Relaxed structures: Li2SnO3

In Li2SnO3, a fraction x of the Sn atoms was replaced by Ti. Every composition used one cell of 12 atoms with 2 of these sites, and the atoms and the lattice relaxed.

Li2SnO3 (Cmmm), relaxed in r2SCAN (our DFT code):
{"group": "Cmmm", "cell": {"a": 4.159, "b": 9.522, "c": 3.135}, "sites": [["Li", "4i", 0, 0.1551, 0], ["O", "2d", 0, 0, 0.5], ["O", "4i", 0, 0.3582, 0], ["Sn", "2c", 0, 0.5, 0.5]]}

Li2SnO3 (started in Cmmm), relaxed in TM (VASP):
{"group": "P2/m", "cell": {"a": 4.196, "b": 3.138, "c": 5.2, "beta": 113.78}, "sites": [["Li", "2m", 0.1537, 0, 0.307], ["O", "1b", 0, 0.5, 0], ["O", "2m", 0.3564, 0, 0.7126], ["Sn", "1e", 0.5, 0.5, 0]]}

Li2SnO3 (Cmmm), relaxed in r2SCAN+D3(BJ)-ATM (our DFT code):
{"group": "Cmmm", "cell": {"a": 4.151, "b": 9.474, "c": 3.126}, "sites": [["Li", "4i", 0, 0.1549, 0], ["O", "2d", 0, 0, 0.5], ["O", "4i", 0, 0.3576, 0], ["Sn", "2c", 0, 0.5, 0.5]]}

Li4TiSnO6 (C2/m), relaxed in PBEsol (our DFT code):
{"group": "C2/m", "cell": {"a": 8.1, "b": 6.117, "c": 5.155, "beta": 113.14}, "sites": [["Li", "8j", 0.1724, 0.252, 0.6899], ["O", "4i", 0.2434, 0.5, 0.0001], ["O", "8j", 0.07, 0.2599, 0.2798], ["Sn", "2a", 0, 0, 0], ["Ti", "2b", 0, 0.5, 0]]}

Li4TiSnO6 (C2/m), relaxed in r2SCAN+D3(BJ)-ATM (our DFT code):
{"group": "C2/m", "cell": {"a": 8.082, "b": 6.106, "c": 5.126, "beta": 113.22}, "sites": [["Li", "8j", 0.1722, 0.2521, 0.6891], ["O", "4i", 0.2441, 0.5, 0.0001], ["O", "8j", 0.0701, 0.2589, 0.2803], ["Sn", "2a", 0, 0, 0], ["Ti", "2b", 0, 0.5, 0]]}

Li4TiSnO6 (C2/m), relaxed in WC (SIESTA):
{"group": "C2/m", "cell": {"a": 8.174, "b": 6.159, "c": 5.202, "beta": 113.15}, "sites": [["Li", "8j", 0.1724, 0.2517, 0.6901], ["O", "4i", 0.2421, 0.5, 0.0005], ["O", "8j", 0.07, 0.262, 0.2798], ["Sn", "2a", 0, 0, 0], ["Ti", "2b", 0, 0.5, 0]]}

Li2TiO3 (Cmmm), relaxed in r2SCAN (our DFT code):
{"group": "Cmmm", "cell": {"a": 3.972, "b": 9.344, "c": 2.968}, "sites": [["Li", "4i", 0, 0.1536, 0], ["O", "2d", 0, 0, 0.5], ["O", "4i", 0, 0.3626, 0], ["Ti", "2c", 0, 0.5, 0.5]]}

Li2TiO3 (started in Cmmm), relaxed in TM (VASP):
{"group": "P2/m", "cell": {"a": 3.996, "b": 2.973, "c": 5.08, "beta": 113.14}, "sites": [["Li", "2m", 0.1524, 0, 0.3063], ["O", "1b", 0, 0.5, 0], ["O", "2m", 0.3613, 0, 0.7223], ["Ti", "1e", 0.5, 0.5, 0]]}

Li2TiO3 (Cmmm), relaxed in r2SCAN+D3(BJ)-ATM (our DFT code):
{"group": "Cmmm", "cell": {"a": 3.965, "b": 9.297, "c": 2.96}, "sites": [["Li", "4i", 0, 0.1535, 0], ["O", "2d", 0, 0, 0.5], ["O", "4i", 0, 0.362, 0], ["Ti", "2c", 0, 0.5, 0.5]]}
